Relaxed structures: Ti2CoAl

In Ti2CoAl, every Al atom was replaced by Ni, Cu or Ag. Each began in the structure of Ti2CoAl, and the atoms and the lattice relaxed within its symmetry.

Ti2CoNi (I4/mmm), unstable to distortion according to a learned potential, relaxed in r2SCAN (our DFT code):
{"group": "I4/mmm", "cell": {"a": 3.732, "c": 15.12}, "sites": [["Co", "4d", 0, 0.5, 0.25], ["Ni", "4e", 0, 0, 0.3683], ["Ti", "4c", 0, 0.5, 0], ["Ti", "4e", 0, 0, 0.1501]]}

Ti2CoAg (I4/mmm), spin-polarized, relaxed in r2SCAN (our DFT code) (doubtful):
{"group": "I4/mmm", "cell": {"a": 3.997, "c": 15.423}, "sites": [["Ag", "4e", 0, 0, 0.3678], ["Co", "4d", 0, 0.5, 0.25], ["Ti", "4c", 0, 0.5, 0], ["Ti", "4e", 0, 0, 0.155]]}

Ti2CoNi (I4/mmm), held on the lattice of Ti2CoAl, relaxed in PBEsol (VASP):
{"group": "I4/mmm", "cell": {"a": 4.073, "c": 13.504}, "sites": [["Co", "4d", 0, 0.5, 0.25], ["Ni", "4e", 0, 0, 0.3726], ["Ti", "4c", 0, 0.5, 0], ["Ti", "4e", 0, 0, 0.1542]]}

Ti2CoNi (I4/mmm), held on the lattice of Ti2CoAl, relaxed in r2SCAN (our DFT code):
{"group": "I4/mmm", "cell": {"a": 4.113, "c": 13.771}, "sites": [["Co", "4d", 0, 0.5, 0.25], ["Ni", "4e", 0, 0, 0.3748], ["Ti", "4c", 0, 0.5, 0], ["Ti", "4e", 0, 0, 0.1561]]}
